Orthorhombic BaGdGa from first principles

The starting structure is that of Ba2Sn (Pnma), with the Ba on one of its sites replaced by Gd, and Sn replaced by Ga.

Method
VASP relaxed the atoms and the lattice in PBE+U, with PBE PAW potentials (Ga_d, Ba_sv_GW, Gd), a 520 eV cutoff, Gaussian smearing of 0.1 eV, U = 6 eV on Gd f and 3×5×3 k-points along the computed cell's own vectors. The spins are collinear and spin–orbit coupling is left out, so no moment has an orbital part. An atom's moment is the part within a sphere round it, so the atoms' moments needn't add up to the cell's. In a test, a search of spin orders like the one below ended with antiparallel spins for three in four known antiferromagnets, and with parallel ones for seven in eight ferromagnets.

Computing times, on virtual CPUs of a shared Intel Xeon server
Method | k-points | Work | Runs | Total CPU time
PBE+U (VASP) | 3×5×3 | 1 cell of 12 atoms, relaxed | 10 | 29 h
A total includes any relaxation, mostly from another method's geometry, and further runs for band edges, spin states, other properties or references, whose cells and meshes can differ.

The PBE+U formation energy is against the pure elements, each relaxed by the same method, and has no fitted corrections. In a test on known compounds, such values lay typically 0.05 eV per atom from measured enthalpies, and over 0.18 in one case of ten. It doesn't show whether the crystal is stable against other compounds.

Structure
The crystal is orthorhombic (Pnma). Its 12-atom cell in JSON:
{"lattice_angstrom": [[8.835, 0.0, 0.0], [0.0, 5.1758, 0.0], [0.0, 0.0, 8.8232]], "species": ["Ga", "Ga", "Ga", "Ga", "Ba", "Ba", "Ba", "Ba", "Gd", "Gd", "Gd", "Gd"], "fractional": [[0.1993, 0.75, 0.1121], [0.8007, 0.25, 0.8879], [0.6993, 0.75, 0.3879], [0.3007, 0.25, 0.6121], [0.4767, 0.75, 0.8373], [0.5233, 0.25, 0.1627], [0.9767, 0.75, 0.6627], [0.0233, 0.25, 0.3373], [0.3606, 0.75, 0.4202], [0.6394, 0.25, 0.5798], [0.8606, 0.75, 0.0798], [0.1394, 0.25, 0.9202]]}

Spin moments in μB, in the same order of atoms:
PBE+U: 0.00 0.00 0.00 0.00 −0.01 0.01 −0.01 0.01 7.02 −7.02 7.02 −7.02

Results
Property | Method and value
Net spin moment of the 12-atom cell | PBE+U gives 0.00 μB
Formation energy | PBE+U gives −0.290 eV/atom
Volume | PBE+U gives 33.62 Å³ per atom

In PBE+U the state given has antiparallel spins that cancel, and no gap or one of under 0.1 eV. Its spins started with sizes of 7 μB on Gd. The crystal was first relaxed from a start with parallel spins, and two other patterns of signs were then tried at that geometry. The lower lay 25 meV per atom of Gd below the first state, so it was relaxed in its turn and is the one given. The first had parallel spins, with a net moment of 28.85 μB for this cell. An order that wasn't tried may lie lower. The relaxation kept the symmetry of the atoms and their starting spins. Any distortions of under 0.02 Å were then averaged out.